Relaxed structures: SrCaRh2Ge2

In SrCaRh2Ge2, one Ca atom in 4 was replaced by Sc, Cd or Ta. All runs used one cell of 24 atoms, in which the atoms and the lattice relaxed.

SrCaRh2Ge2 (P4mm), relaxed in PBEsol:
{"group": "P4mm", "cell": {"a": 4.167, "c": 7.326}, "sites": [["Ca", "1b", 0.5, 0.5, 0.6452], ["Ge", "1a", 0, 0, 0.528], ["Ge", "1b", 0.5, 0.5, 0.1588], ["Rh", "2c", 0, 0.5, 0.3422], ["Sr", "1a", 0, 0, 0.0022]]}

SrCaRh2Ge2 (P4mm), relaxed in r2SCAN+D3(BJ)-ATM+SOC:
{"group": "P4mm", "cell": {"a": 4.206, "c": 7.208}, "sites": [["Ca", "1b", 0.5, 0.5, 0.6458], ["Ge", "1a", 0, 0, 0.5303], ["Ge", "1b", 0.5, 0.5, 0.1563], ["Rh", "2c", 0, 0.5, 0.3421], ["Sr", "1a", 0, 0, 0.0022]]}

SrCaRh2Ge2 (P4mm), relaxed in HSE06:
{"group": "P4mm", "cell": {"a": 4.154, "c": 7.84}, "sites": [["Ca", "1b", 0.5, 0.5, 0.6372], ["Ge", "1a", 0, 0, 0.5139], ["Ge", "1b", 0.5, 0.5, 0.1747], ["Rh", "2c", 0, 0.5, 0.3426], ["Sr", "1a", 0, 0, 0.0078]]}

Sc substituting for Ca in SrCaRh2Ge2 (P4mm), 1 in 4, relaxed in r2SCAN:
{"group": "I4mm", "cell": {"a": 8.335, "c": 14.938}, "sites": [["Ca", "2a", 0, 0, 0.929], ["Ca", "4b", 0, 0.5, 0.4253], ["Ge", "2a", 0, 0, 0.1587], ["Ge", "2a", 0, 0, 0.6706], ["Ge", "4b", 0, 0.5, 0.1728], ["Ge", "8c", 0.2475, 0.2475, 0.4839], ["Rh", "8d", 0, 0.2508, 0.5785], ["Rh", "8d", 0, 0.2547, 0.0756], ["Sc", "2a", 0, 0, 0.458], ["Sr", "8c", 0.2449, 0.2449, 0.2495]]}

Sc substituting for Ca in SrCaRh2Ge2 (P4mm), 1 in 4, relaxed in PBEsol:
{"group": "I4mm", "cell": {"a": 8.269, "c": 14.727}, "sites": [["Ca", "2a", 0, 0, 0.9266], ["Ca", "4b", 0, 0.5, 0.4234], ["Ge", "2a", 0, 0, 0.1618], ["Ge", "2a", 0, 0, 0.6725], ["Ge", "4b", 0, 0.5, 0.1743], ["Ge", "8c", 0.2474, 0.2474, 0.4829], ["Rh", "8d", 0, 0.2506, 0.5787], ["Rh", "8d", 0, 0.2543, 0.0758], ["Sc", "2a", 0, 0, 0.4551], ["Sr", "8c", 0.2451, 0.2451, 0.2504]]}

Sc substituting for Ca in SrCaRh2Ge2 (P4mm), 1 in 4, relaxed in r2SCAN+D3(BJ)-ATM+SOC:
{"group": "I4mm", "cell": {"a": 8.333, "c": 14.611}, "sites": [["Ca", "2a", 0, 0, 0.9269], ["Ca", "4b", 0, 0.5, 0.4234], ["Ge", "2a", 0, 0, 0.1612], ["Ge", "2a", 0, 0, 0.673], ["Ge", "4b", 0, 0.5, 0.1752], ["Ge", "8c", 0.2473, 0.2473, 0.4824], ["Rh", "8d", 0, 0.2506, 0.5789], ["Rh", "8d", 0, 0.2546, 0.0756], ["Sc", "2a", 0, 0, 0.4555], ["Sr", "8c", 0.2446, 0.2446, 0.2503]]}

Sc substituting for Ca in SrCaRh2Ge2 (P4mm), 1 in 4, relaxed in HSE06:
{"group": "I4mm", "cell": {"a": 8.295, "c": 15.218}, "sites": [["Ca", "2a", 0, 0, 0.929], ["Ca", "4b", 0, 0.5, 0.4258], ["Ge", "2a", 0, 0, 0.1568], ["Ge", "2a", 0, 0, 0.6681], ["Ge", "4b", 0, 0.5, 0.1692], ["Ge", "8c", 0.2475, 0.2475, 0.487], ["Rh", "8d", 0, 0.2504, 0.5784], ["Rh", "8d", 0, 0.2539, 0.0758], ["Sc", "2a", 0, 0, 0.4582], ["Sr", "8c", 0.2455, 0.2455, 0.2489]]}

Cd substituting for Ca in SrCaRh2Ge2 (P4mm), 1 in 4, relaxed in r2SCAN:
{"group": "I4mm", "cell": {"a": 8.341, "c": 14.811}, "sites": [["Ca", "2a", 0, 0, 0.9244], ["Ca", "4b", 0, 0.5, 0.4296], ["Cd", "2a", 0, 0, 0.4273], ["Ge", "2a", 0, 0, 0.1629], ["Ge", "2a", 0, 0, 0.6758], ["Ge", "4b", 0, 0.5, 0.167], ["Ge", "8c", 0.2493, 0.2493, 0.4857], ["Rh", "8d", 0, 0.2454, 0.5789], ["Rh", "8d", 0, 0.2506, 0.0777], ["Sr", "8c", 0.243, 0.243, 0.2525]]}

Cd substituting for Ca in SrCaRh2Ge2 (P4mm), 1 in 4, relaxed in PBEsol:
{"group": "I4mm", "cell": {"a": 8.275, "c": 14.613}, "sites": [["Ca", "2a", 0, 0, 0.9224], ["Ca", "4b", 0, 0.5, 0.4273], ["Cd", "2a", 0, 0, 0.4282], ["Ge", "2a", 0, 0, 0.1666], ["Ge", "2a", 0, 0, 0.6774], ["Ge", "4b", 0, 0.5, 0.1687], ["Ge", "8c", 0.2498, 0.2498, 0.4842], ["Rh", "8d", 0, 0.2454, 0.5787], ["Rh", "8d", 0, 0.2501, 0.0781], ["Sr", "8c", 0.2437, 0.2437, 0.2529]]}

Cd substituting for Ca in SrCaRh2Ge2 (P4mm), 1 in 4, relaxed in r2SCAN+D3(BJ)-ATM+SOC:
{"group": "I4mm", "cell": {"a": 8.325, "c": 14.588}, "sites": [["Ca", "2a", 0, 0, 0.9226], ["Ca", "4b", 0, 0.5, 0.428], ["Cd", "2a", 0, 0, 0.4267], ["Ge", "2a", 0, 0, 0.1649], ["Ge", "2a", 0, 0, 0.6781], ["Ge", "4b", 0, 0.5, 0.1685], ["Ge", "8c", 0.2495, 0.2495, 0.4843], ["Rh", "8d", 0, 0.2451, 0.579], ["Rh", "8d", 0, 0.2504, 0.0778], ["Sr", "8c", 0.2429, 0.2429, 0.2532]]}

Cd substituting for Ca in SrCaRh2Ge2 (P4mm), 1 in 4, relaxed in HSE06:
{"group": "I4mm", "cell": {"a": 8.312, "c": 14.986}, "sites": [["Ca", "2a", 0, 0, 0.9239], ["Ca", "4b", 0, 0.5, 0.4291], ["Cd", "2a", 0, 0, 0.4294], ["Ge", "2a", 0, 0, 0.1616], ["Ge", "2a", 0, 0, 0.6733], ["Ge", "4b", 0, 0.5, 0.1648], ["Ge", "8c", 0.249, 0.249, 0.488], ["Rh", "8d", 0, 0.246, 0.579], ["Rh", "8d", 0, 0.2503, 0.0778], ["Sr", "8c", 0.2436, 0.2436, 0.2519]]}

Ta substituting for Ca in SrCaRh2Ge2 (P4mm), 1 in 4, relaxed in r2SCAN:
{"group": "I4mm", "cell": {"a": 8.262, "c": 14.985}, "sites": [["Ca", "2a", 0, 0, 0.9292], ["Ca", "4b", 0, 0.5, 0.4219], ["Ge", "2a", 0, 0, 0.1504], ["Ge", "2a", 0, 0, 0.6778], ["Ge", "4b", 0, 0.5, 0.1776], ["Ge", "8c", 0.242, 0.242, 0.4814], ["Rh", "8d", 0, 0.2493, 0.5807], ["Rh", "8d", 0, 0.2591, 0.0718], ["Sr", "8c", 0.2398, 0.2398, 0.251], ["Ta", "2a", 0, 0, 0.4669]]}

Ta substituting for Ca in SrCaRh2Ge2 (P4mm), 1 in 4, relaxed in PBEsol:
{"group": "I4mm", "cell": {"a": 8.193, "c": 14.807}, "sites": [["Ca", "2a", 0, 0, 0.9272], ["Ca", "4b", 0, 0.5, 0.4204], ["Ge", "2a", 0, 0, 0.1532], ["Ge", "2a", 0, 0, 0.6797], ["Ge", "4b", 0, 0.5, 0.1782], ["Ge", "8c", 0.2416, 0.2416, 0.4804], ["Rh", "8d", 0, 0.2492, 0.5812], ["Rh", "8d", 0, 0.2588, 0.0718], ["Sr", "8c", 0.2399, 0.2399, 0.2518], ["Ta", "2a", 0, 0, 0.4639]]}

Ta substituting for Ca in SrCaRh2Ge2 (P4mm), 1 in 4, relaxed in r2SCAN+D3(BJ)-ATM+SOC:
{"group": "I4mm", "cell": {"a": 8.238, "c": 14.807}, "sites": [["Ca", "2a", 0, 0, 0.9278], ["Ca", "4b", 0, 0.5, 0.4208], ["Ge", "2a", 0, 0, 0.1516], ["Ge", "2a", 0, 0, 0.6794], ["Ge", "4b", 0, 0.5, 0.1788], ["Ge", "8c", 0.2416, 0.2416, 0.4805], ["Rh", "8d", 0, 0.2492, 0.5811], ["Rh", "8d", 0, 0.259, 0.0717], ["Sr", "8c", 0.2394, 0.2394, 0.2518], ["Ta", "2a", 0, 0, 0.4645]]}

Ta substituting for Ca in SrCaRh2Ge2 (P4mm), 1 in 4, relaxed in HSE06:
{"group": "I4mm", "cell": {"a": 8.242, "c": 15.054}, "sites": [["Ca", "2a", 0, 0, 0.9281], ["Ca", "4b", 0, 0.5, 0.4221], ["Ge", "2a", 0, 0, 0.1492], ["Ge", "2a", 0, 0, 0.6771], ["Ge", "4b", 0, 0.5, 0.1749], ["Ge", "8c", 0.2408, 0.2408, 0.4835], ["Rh", "8d", 0, 0.2487, 0.5815], ["Rh", "8d", 0, 0.2579, 0.0714], ["Sr", "8c", 0.2401, 0.2401, 0.2506], ["Ta", "2a", 0, 0, 0.4662]]}
